Relaxed structures: K4ZnP2

In K4ZnP2, a fraction x of the P atoms was replaced by As. Every composition used one cell of 7 atoms with 2 of these sites, and the atoms and the lattice relaxed.

K4ZnP2 (R-3m), relaxed in PBE+D3 (SIESTA):
{"group": "R-3m", "cell": {"a": 5.629, "c": 25.914}, "sites": [["K", "6c", 0, 0, 0.2094], ["K", "6c", 0, 0, 0.3893], ["P", "6c", 0, 0, 0.0862], ["Zn", "3a", 0, 0, 0]]}

K4ZnAsP (R3m), relaxed in PBEsol (VASP):
{"group": "R3m", "cell": {"a": 5.634, "c": 26.326}, "sites": [["As", "3a", 0, 0, 0.0853], ["K", "3a", 0, 0, 0.21], ["K", "3a", 0, 0, 0.3838], ["K", "3a", 0, 0, 0.6149], ["K", "3a", 0, 0, 0.7929], ["P", "3a", 0, 0, 0.9148], ["Zn", "3a", 0, 0, 0.9982]]}

K4ZnAsP (R3m), relaxed in PBE (GPAW):
{"group": "R3m", "cell": {"a": 5.715, "c": 26.683}, "sites": [["As", "3a", 0, 0, 0.0852], ["K", "3a", 0, 0, 0.21], ["K", "3a", 0, 0, 0.3846], ["K", "3a", 0, 0, 0.6142], ["K", "3a", 0, 0, 0.7929], ["P", "3a", 0, 0, 0.9149], ["Zn", "3a", 0, 0, 0.9981]]}

K4ZnAsP (R3m), relaxed in PBE+D3 (SIESTA):
{"group": "R3m", "cell": {"a": 5.685, "c": 26.314}, "sites": [["As", "3a", 0, 0, 0.9131], ["K", "3a", 0, 0, 0.208], ["K", "3a", 0, 0, 0.3891], ["K", "3a", 0, 0, 0.6121], ["K", "3a", 0, 0, 0.789], ["P", "3a", 0, 0, 0.0867], ["Zn", "3a", 0, 0, 0.002]]}

K4ZnAs2 (R-3m), relaxed in PBE (GPAW):
{"group": "R-3m", "cell": {"a": 5.772, "c": 27.096}, "sites": [["As", "6c", 0, 0, 0.0857], ["K", "6c", 0, 0, 0.2087], ["K", "6c", 0, 0, 0.3846], ["Zn", "3a", 0, 0, 0]]}

K4ZnAs2 (R-3m), relaxed in PBE+D3 (SIESTA):
{"group": "R-3m", "cell": {"a": 5.741, "c": 26.711}, "sites": [["As", "6c", 0, 0, 0.0874], ["K", "6c", 0, 0, 0.2097], ["K", "6c", 0, 0, 0.3878], ["Zn", "3a", 0, 0, 0]]}
